Relaxed structures: HfSiO4

In HfSiO4 at 5 GPa, every Hf atom was replaced by Ti, Ge, Zr or W. Each began in the structure of HfSiO4, and the atoms and the lattice relaxed at 5 GPa within its symmetry.

TiSiO4 (P-4m2), at 5 GPa, relaxed in PBEsol (VASP) (doubtful):
{"group": "P-4m2", "cell": {"a": 3.176, "c": 5.371}, "sites": [["O", "2g", 0, 0.5, 0.1631], ["O", "2g", 0, 0.5, 0.6332], ["Si", "1c", 0.5, 0.5, 0.5], ["Ti", "1a", 0, 0, 0]]}

GeSiO4 (P-4m2), at 5 GPa, relaxed in PBEsol (VASP) (doubtful):
{"group": "P-4m2", "cell": {"a": 2.95, "c": 6.92}, "sites": [["Ge", "1a", 0, 0, 0], ["O", "2g", 0, 0.5, 0.1382], ["O", "2g", 0, 0.5, 0.6106], ["Si", "1c", 0.5, 0.5, 0.5]]}

ZrSiO4 (P-4m2), at 5 GPa, relaxed in PBEsol (VASP) (doubtful):
{"group": "P-4m2", "cell": {"a": 3.308, "c": 5.332}, "sites": [["O", "2g", 0, 0.5, 0.1925], ["O", "2g", 0, 0.5, 0.6421], ["Si", "1c", 0.5, 0.5, 0.5], ["Zr", "1a", 0, 0, 0]]}

WSiO4 (P4/mmm), at 5 GPa, relaxed in PBEsol (VASP):
{"group": "P4/mmm", "cell": {"a": 3.296, "c": 4.811}, "sites": [["O", "4i", 0, 0.5, 0.263], ["Si", "1d", 0.5, 0.5, 0.5], ["W", "1a", 0, 0, 0]]}
